Relaxed structures: NiSe

In NiSe, every Ni atom was replaced by V or Fe. Each began in the structure of NiSe, and the atoms and the lattice relaxed within its symmetry.

NiSe (P63/mmc), relaxed in PBE (VASP):
{"group": "P6_3/mmc", "cell": {"a": 3.703, "c": 5.225}, "sites": [["Ni", "2a", 0, 0, 0], ["Se", "2c", "1/3", "2/3", 0.25]]}

VSe (P63/mmc), held on the lattice of NiSe, spin-polarized, relaxed in PBE (VASP):
{"group": "P6_3/mmc", "cell": {"a": 3.703, "c": 5.225}, "sites": [["Se", "2c", "1/3", "2/3", 0.25], ["V", "2a", 0, 0, 0]]}
